Relaxed structures: NbSi

In NbSi, every Nb atom was replaced by Zr, Hf or Ta. Each began in the structure of NbSi, and the atoms and the lattice relaxed within its symmetry.

NbSi (Cmmm), unstable to distortion according to a learned potential, relaxed in optB88-vdW (VASP):
{"group": "Cmmm", "cell": {"a": 3.566, "b": 4.772, "c": 3.803}, "sites": [["Nb", "2b", 0, 0.5, 0], ["Si", "2d", 0, 0, 0.5]]}

ZrSi (Cmmm), unstable to distortion according to a learned potential, relaxed in optB88-vdW (VASP):
{"group": "Cmmm", "cell": {"a": 3.928, "b": 4.948, "c": 3.806}, "sites": [["Si", "2d", 0, 0, 0.5], ["Zr", "2b", 0, 0.5, 0]]}

HfSi (Cmmm), unstable to distortion according to a learned potential, relaxed in optB88-vdW (VASP):
{"group": "Cmmm", "cell": {"a": 3.888, "b": 4.856, "c": 3.783}, "sites": [["Hf", "2b", 0, 0.5, 0], ["Si", "2d", 0, 0, 0.5]]}

TaSi (Cmmm), unstable to distortion according to a learned potential, relaxed in optB88-vdW (VASP):
{"group": "Cmmm", "cell": {"a": 3.564, "b": 4.744, "c": 3.78}, "sites": [["Si", "2d", 0, 0, 0.5], ["Ta", "2b", 0, 0.5, 0]]}

ZrSi (Cmmm), held on the lattice of NbSi, relaxed in r2SCAN (VASP):
{"group": "Cmmm", "cell": {"a": 3.559, "b": 4.681, "c": 3.764}, "sites": [["Si", "2d", 0, 0, 0.5], ["Zr", "2b", 0, 0.5, 0]]}

ZrSi (Cmmm), held on the lattice of NbSi, relaxed in PBEsol (Quantum ESPRESSO):
{"group": "Cmmm", "cell": {"a": 3.51, "b": 4.631, "c": 3.792}, "sites": [["Si", "2d", 0, 0, 0.5], ["Zr", "2b", 0, 0.5, 0]]}

ZrSi (Cmmm), held on the lattice of NbSi, relaxed in optB88-vdW (VASP):
{"group": "Cmmm", "cell": {"a": 3.566, "b": 4.772, "c": 3.803}, "sites": [["Si", "2d", 0, 0, 0.5], ["Zr", "2b", 0, 0.5, 0]]}

ZrSi (Cmmm), held on the lattice of NbSi, relaxed in LAK (VASP):
{"group": "Cmmm", "cell": {"a": 3.604, "b": 4.727, "c": 3.772}, "sites": [["Si", "2d", 0, 0, 0.5], ["Zr", "2b", 0, 0.5, 0]]}
